Relaxed structures: ZrNb2Al

One point defect at a time was put into ZrNb2Al: Zr vacancy; Nb interstitial. The perfect cell has 32 atoms. Its lattice was held, and the atoms relaxed.

ZrNb2Al (P4/mmm), relaxed in r2SCAN:
{"group": "P4/mmm", "cell": {"a": 4.019, "c": 4.611}, "sites": [["Al", "1c", 0.5, 0.5, 0], ["Nb", "2e", 0, 0.5, 0.5], ["Zr", "1a", 0, 0, 0]]}

ZrNb2Al (P4/mmm), relaxed in PBEsol:
{"group": "P4/mmm", "cell": {"a": 3.991, "c": 4.547}, "sites": [["Al", "1c", 0.5, 0.5, 0], ["Nb", "2e", 0, 0.5, 0.5], ["Zr", "1a", 0, 0, 0]]}

A neutral Zr vacancy in ZrNb2Al (P4/mmm), 32-atom cell, relaxed in r2SCAN:
{"group": "I4/mmm", "cell": {"a": 11.368, "c": 9.221}, "sites": [["Al", "8i", 0, 0.2352, 0], ["Al", "8j", 0, 0.2501, 0.5], ["Nb", "16k", 0.1261, 0.3739, 0.25], ["Nb", "16m", 0.1242, 0.1242, 0.2493], ["Zr", "2b", 0, 0, 0.5], ["Zr", "4c", 0, 0.5, 0], ["Zr", "8h", 0.2486, 0.2486, 0.5]]}

A neutral Zr vacancy in ZrNb2Al (P4/mmm), 32-atom cell, relaxed in PBEsol:
{"group": "I4/mmm", "cell": {"a": 11.29, "c": 9.094}, "sites": [["Al", "8i", 0, 0.2344, 0], ["Al", "8j", 0, 0.25, 0.5], ["Nb", "16k", 0.1261, 0.3739, 0.25], ["Nb", "16m", 0.1241, 0.1241, 0.2493], ["Zr", "2b", 0, 0, 0.5], ["Zr", "4c", 0, 0.5, 0], ["Zr", "8h", 0.2485, 0.2485, 0.5]]}

A neutral Nb interstitial in ZrNb2Al (P4/mmm), 32-atom cell, relaxed in r2SCAN:
{"group": "I4/mmm", "cell": {"a": 11.368, "c": 9.221}, "sites": [["Al", "4d", 0, 0.5, 0.25], ["Al", "4e", 0, 0, 0.2982], ["Al", "8f", 0.25, 0.25, 0.25], ["Nb", "2a", 0, 0, 0], ["Nb", "8h", 0.1299, 0.1299, 0.5], ["Nb", "8h", 0.1544, 0.1544, 0], ["Nb", "16l", 0.1135, 0.3758, 0.5], ["Zr", "16n", 0, 0.2424, 0.2408]]}

A neutral Nb interstitial in ZrNb2Al (P4/mmm), 32-atom cell, relaxed in PBEsol:
{"group": "I4/mmm", "cell": {"a": 11.29, "c": 9.094}, "sites": [["Al", "4d", 0, 0.5, 0.25], ["Al", "4e", 0, 0, 0.3003], ["Al", "8f", 0.25, 0.25, 0.25], ["Nb", "2a", 0, 0, 0], ["Nb", "8h", 0.1313, 0.1313, 0.5], ["Nb", "8h", 0.1547, 0.1547, 0], ["Nb", "16l", 0.1137, 0.3759, 0.5], ["Zr", "16n", 0, 0.2423, 0.2409]]}
